Relaxed structures: MgFeO3

Biaxial strain was applied to MgFeO3 in the (0001) plane. Positive strain is tensile. Indices refer to the conventional cell of the ordered crystal (R-3). The atoms and the rest of the lattice relaxed, so that the only stress is the imposed one.

MgFeO3 (R-3), spin-polarized, unstable to distortion according to a learned potential, relaxed in PBE (VASP):
{"group": "R-3", "cell": {"a": 4.954, "c": 13.71}, "sites": [["Fe", "6c", 0, 0, 0.3407], ["Mg", "6c", 0, 0, 0.1404], ["O", "18f", 0.0163, 0.6397, 0.923]]}

MgFeO3 (R-3), +1.5% biaxial strain in the (0001) plane, spin-polarized, relaxed in PBE (VASP):
{"group": "R-3", "cell": {"a": 5.029, "c": 13.55}, "sites": [["Fe", "6c", 0, 0, 0.3411], ["Mg", "6c", 0, 0, 0.1389], ["O", "18f", 0.0174, 0.6393, 0.9231]]}

MgFeO3 (R-3), +3% biaxial strain in the (0001) plane, spin-polarized, relaxed in PBE (VASP):
{"group": "R-3", "cell": {"a": 5.103, "c": 13.399}, "sites": [["Fe", "6c", 0, 0, 0.3413], ["Mg", "6c", 0, 0, 0.1375], ["O", "18f", 0.0186, 0.3796, 0.9232]]}

MgFeO3 (R-3), +4.5% biaxial strain in the (0001) plane, spin-polarized, relaxed in PBE (VASP):
{"group": "R-3", "cell": {"a": 5.177, "c": 13.259}, "sites": [["Fe", "6c", 0, 0, 0.3416], ["Mg", "6c", 0, 0, 0.1363], ["O", "18f", 0.02, 0.3808, 0.9233]]}

MgFeO3 (R-3), +4.5% biaxial strain in the (0001) plane, other dimensions held, spin-polarized, relaxed in PBE (VASP):
{"group": "R-3", "cell": {"a": 5.177, "c": 13.71}, "sites": [["Fe", "6c", 0, 0, 0.3403], ["Mg", "6c", 0, 0, 0.1369], ["O", "18f", 0.0195, 0.3812, 0.9244]]}
